Computed properties of Co3Ge2Se2 (R-3m)

The starting structure is that of Co3Sn2S2 (R-3m), with S replaced by Se and Sn replaced by Ge.

How was it computed?
We optimised the atoms and lattice with plane-wave PBEsol in VASP, keeping the symmetry. For comparison we relaxed it with the machine-learned potential PET-OMat-S.

Computing times, on virtual CPUs of a shared server
Method | k-points | One run
PBEsol (VASP) | 10×10×10 | 3.2 min on 2 CPUs
PET-OMat-S | n/a | under 1 s on 1 CPU
One run is the wall time to compute the 7-atom cell from scratch, at fixed geometry with those k-points, plus any analysis of its bands, orbitals and charges, which differs between methods.

A machine-learned potential finds that this structure, once disturbed, distorts and gains at least 18 meV per atom. The density of states is a broadened average over interpolated bands, and can be 20% or more from the value at the Fermi level itself. The properties listed below are for a state with no moment on Co. The k-mesh alone can make changes of about 3% in the density of states, so its trend here is hardly resolved.

Where are the atoms?
The crystal is trigonal, R-3m (No. 166, hexagonal axes), with a = 5.142 Å, c = 13.073 Å. Its sites are Co 9d (0, 1/2, 1/2); Ge 3b (0, 0, 1/2), 3a (0, 0, 0); Se 6c (0, 0, 0.2951).

What is known of its stability?
At 0 K, PET-OMat-S finds it unstable, with imaginary vibration at the zone centre (down to 77i cm⁻¹).

What does the calculation predict?
Property | Method and value
Formation energy (eV/atom) | PBEsol gives −0.167, PET-OMat-S gives −0.102
Volume per atom (Å³) | PBEsol gives 14.26, PET-OMat-S gives 15.08
Bulk modulus (GPa) | PET-OMat-S gives 95
Density of states at E_F (states/eV per atom) | PBEsol gives 0.66

It has no band gap in PBEsol, and the states at the Fermi level are mainly Co d.